Sn2Hg2S3Te (R3m)

Sn2Hg2S3Te was derived from Pb2Cd2S3Te (R3m; itself made from CdS by substitution) by replacing Cd by Hg, then replacing Pb by Sn.

Structure relaxed by r2SCAN in the program VASP. Also run on that structure: the hybrid HSE06 (VASP). Relaxed separately: PBEsol (VASP).

Computing times, on virtual CPUs of a shared Intel Xeon server
Method | k-points | One run
r2SCAN (VASP) | 7×7×7 | 3.9 min on 8 CPUs
PBEsol (VASP) | 7×7×7 | 4 min on 1 CPU
LAK (VASP) | 7×7×7 | 11 min on 2 CPUs
r2SCAN-L (VASP) | 7×7×7 | 5.2 min on 4 CPUs
HSE06 (VASP) | 4×4×4 | 8.3 min on 16 CPUs
One run is the wall time to compute the 8-atom cell from scratch, at fixed geometry with those k-points, plus any analysis of its bands, orbitals and charges, which differs between methods.

A machine-learned potential finds that this structure, once disturbed, distorts and gains at least 79 meV per atom. Spin-orbit coupling is left out of the properties listed below, though the crystal holds Hg and Te. The formation energy's elemental references include the S8 molecule.

The crystal is trigonal (R3m). Its primitive cell in POSCAR format:
Sn2Hg2S3Te
1.0
2.0955 3.6296 0
-2.0955 3.6296 0
0 -2.4197 17.1004
S Hg Te Sn
3 2 1 2
Direct
0.952 0.952 0.8561
0.4209 0.4209 0.2626
0.6864 0.6864 0.0593
0.0091 0.0091 0.0273
0.7422 0.7422 0.2265
0.1889 0.1889 0.5667
0.2614 0.2614 0.7841
0.4891 0.4891 0.4673

Hg has 4 S at 2.48 to 2.93 Å.

At 0 K, the machine-learned potential PET-MAD-S 1.6 finds it unstable, with imaginary vibration at the zone centre (down to 29i cm⁻¹).

Band gap (eV): r2SCAN gives 0.32, HSE06 gives 0.91, PBEsol gives 0.09
Formation energy (eV/atom): r2SCAN gives −0.150, PBEsol gives −0.127
Volume per atom (Å³): r2SCAN gives 32.52, PBEsol gives 30.54
Harmonic-mean electron mass (m_e): r2SCAN gives 0.127
Harmonic-mean hole mass (m_e): r2SCAN gives 0.24

In r2SCAN the gap is direct; the valence edge is mainly S p and Hg d.